Relaxed structures: InSn

Films of InSn with (110) faces were cut to different thicknesses. Each has the bulk's composition, and bare surfaces. Indices refer to the conventional cell of the ordered crystal (I41/amd). On the tetragonal axes of the simpler crystal in which In and Sn aren't told apart, (110) is of the type {100}. The in-plane lattice was held at the bulk's, and all atoms relaxed.

InSn (I41/amd), relaxed in r2SCAN:
{"group": "I4_1/amd", "origin": 2, "cell": {"a": 5.032, "c": 8.459}, "sites": [["In", "4b", 0, 0.25, 0.375], ["Sn", "4a", 0, 0.25, 0.875]]}

InSn (I41/amd), relaxed in PBEsol:
{"group": "I4_1/amd", "origin": 2, "cell": {"a": 4.981, "c": 8.374}, "sites": [["In", "4b", 0, 0.25, 0.375], ["Sn", "4a", 0, 0.25, 0.875]]}

The (110) surface of InSn (I41/amd), 3.4 Å film, relaxed in r2SCAN:
4
Lattice="5.5227 0.2224 0 -1.1654 5.403 0 0 0 14.7154" pbc="T T F"
In 0 0 6.752
Sn 2.179 2.813 6.751
Sn 2.761 0.111 7.965
In -0.583 2.701 7.964

The (110) surface of InSn (I41/amd), 3.4 Å film, relaxed in PBEsol:
4
Lattice="5.4669 0.2204 0 -1.1534 5.3484 0 0 0 14.7154" pbc="T T F"
In 0 0 6.691
Sn 2.157 2.784 6.73
Sn 2.733 0.11 7.985
In -0.577 2.674 8.024

The (110) surface of InSn (I41/amd), 5.1 Å film, relaxed in r2SCAN:
6
Lattice="5.5227 0.2224 0 -1.1654 5.403 0 0 0 16.4309" pbc="T T F"
In 0 0 6.376
Sn 2.179 2.813 6.706
Sn 2.761 0.111 8.215
In -0.583 2.701 8.215
Sn 0 0 9.724
In 2.179 2.813 10.055

The (110) surface of InSn (I41/amd), 5.1 Å film, relaxed in PBEsol:
6
Lattice="5.4669 0.2204 0 -1.1534 5.3484 0 0 0 16.4309" pbc="T T F"
In 0 0 6.43
Sn 2.157 2.784 6.683
Sn 2.733 0.11 8.215
In -0.577 2.674 8.215
Sn 0 0 9.748
In 2.157 2.784 10.001

The (110) surface of InSn (I41/amd), 6.9 Å film, relaxed in r2SCAN:
8
Lattice="5.5227 0.2224 0 -1.1654 5.403 0 0 0 18.1463" pbc="T T F"
In 0 0 6.43
Sn 2.179 2.813 6.798
In -0.583 2.701 8.168
Sn 2.761 0.111 8.311
Sn 0 0 9.835
In 2.179 2.813 9.979
Sn -0.583 2.701 11.348
In 2.761 0.111 11.717

The (110) surface of InSn (I41/amd), 6.9 Å film, relaxed in PBEsol:
8
Lattice="5.4669 0.2204 0 -1.1534 5.3484 0 0 0 18.1463" pbc="T T F"
In 0 0 6.471
Sn 2.157 2.784 6.783
In -0.577 2.674 8.183
Sn 2.733 0.11 8.301
Sn 0 0 9.845
In 2.157 2.784 9.963
Sn -0.577 2.674 11.363
In 2.733 0.11 11.675

The (110) surface of InSn (I41/amd), 8.6 Å film, relaxed in r2SCAN:
10
Lattice="5.5227 0.2224 0 -1.1654 5.403 0 0 0 19.8618" pbc="T T F"
In 0 0 6.546
Sn 2.179 2.813 6.798
In -0.583 2.701 8.217
Sn 2.761 0.111 8.297
Sn 0 0 9.931
In 2.179 2.813 9.931
In 2.761 0.111 11.644
Sn -0.583 2.701 11.565
Sn 2.179 2.813 13.064
In 0 0 13.315

The (110) surface of InSn (I41/amd), 8.6 Å film, relaxed in PBEsol:
10
Lattice="5.4669 0.2204 0 -1.1534 5.3484 0 0 0 19.8618" pbc="T T F"
In 0 0 6.546
Sn 2.157 2.784 6.73
In -0.577 2.674 8.205
Sn 2.733 0.11 8.274
Sn 0 0 9.931
In 2.157 2.784 9.931
Sn -0.577 2.674 11.588
In 2.733 0.11 11.657
Sn 2.157 2.784 13.132
In 0 0 13.316
